Relaxed structures from a DFT study of Sb on Te's site in As2Te3 (C2/m)

They can include metastable forms and reference structures, such as a clean host or a free molecule. Learned potentials proposed many of the starting structures, and made any amorphous part.

A periodic cell (As20SbTe29, charge -1), relaxed in DD-RSH-CAM:
50
Lattice="-0.8559 0 9.9521 7.3066 -10.0542 0.0239 7.3066 10.0542 0.0239" pbc="T T T"
Te 5.35 -6.014 0.334
Te 5.353 6.015 0.339
Te 5.4 -1.994 0.36
Te 12.702 -0.001 0.377
Te 5.397 1.99 0.363
As 10.118 4.049 1.342
As 10.123 -4.049 1.353
As 10.199 0.002 1.447
As 2.989 -1.891 1.581
As 2.98 1.89 1.575
Te 7.485 -4.033 2.734
Te 7.505 -0.003 2.73
Te 7.481 4.032 2.726
Te 7.523 -8.067 2.764
Te 7.523 8.064 2.762
Te 3.67 -4.038 3.385
Te 10.983 -2.016 3.376
Sb 3.71 0 3.436
Te 10.975 2.012 3.377
Te 3.672 4.03 3.387
As 8.494 -6.045 4.219
As 8.523 -2.024 4.212
As 8.514 2.021 4.205
As 8.492 6.04 4.216
As 1.183 -0.003 4.3
As 5.218 -2.007 5.727
As 5.226 2.015 5.735
As 5.292 -6.021 5.781
As 12.61 0.001 5.802
As 5.288 6.02 5.783
Te 10.114 -4.008 6.589
Te 2.745 -2 6.574
Te 10.129 -0.001 6.598
Te 2.751 1.999 6.578
Te 10.118 4.006 6.587
Te 6.273 -3.994 7.234
Te 6.253 -0.002 7.186
Te 6.277 3.997 7.244
Te 6.287 -8.044 7.282
Te 6.285 8.042 7.28
As 3.524 -4.003 8.588
As 10.881 -2.011 8.576
As 3.544 0.002 8.574
As 10.885 2.013 8.574
As 3.525 4.005 8.598
Te 8.341 -6.02 9.613
Te 8.368 -1.992 9.619
Te 8.369 1.985 9.614
Te 8.337 6.015 9.604
Te 1.083 -0.003 9.683
